Relaxed structures: Mo2Cu3Ni3

Superlattices of Mo2Cu3Ni3 and Ta2Cu3Ni3 were built with (0001) interfaces. Each has n planes of Mo and then n of Ta, and n was varied. Each stands free: its atoms and lattice relaxed, so the two kinds of layer share one in-plane lattice. The two pure crystals are given unstrained, in the same structure.

TaMoCu3Ni3 (P-6m2), 1 + 1 superlattice, unstable to distortion according to a learned potential, relaxed in PBEsol (VASP):
{"group": "P-6m2", "cell": {"a": 5.225, "c": 4.133}, "sites": [["Cu", "3j", 0.0085, 0.5042, 0], ["Mo", "1f", "2/3", "1/3", 0.5], ["Ni", "3k", 0.1737, 0.3474, 0.5], ["Ta", "1a", 0, 0, 0]]}

TaMoCu3Ni3 (P3m1), 2 + 2 superlattice, relaxed in PBEsol (VASP):
{"group": "P3m1", "cell": {"a": 5.187, "c": 8.396}, "sites": [["Cu", "3d", 0.5055, 0.0111, 0.5022], ["Cu", "3d", 0.5058, 0.0117, 0.9974], ["Mo", "1a", 0, 0, 0.4994], ["Mo", "1b", "1/3", "2/3", 0.7493], ["Ni", "3d", 0.3268, 0.1634, 0.7493], ["Ni", "3d", 0.3344, 0.1672, 0.251], ["Ta", "1a", 0, 0, 0.0009], ["Ta", "1b", "1/3", "2/3", 0.2507]]}

Ta2Cu3Ni3 (P-6m2), relaxed in PBEsol (VASP):
{"group": "P-6m2", "cell": {"a": 5.224, "c": 4.22}, "sites": [["Cu", "3j", 0.5076, 0.0152, 0], ["Ni", "3k", 0.3366, 0.1683, 0.5], ["Ta", "1a", 0, 0, 0], ["Ta", "1d", "1/3", "2/3", 0.5]]}
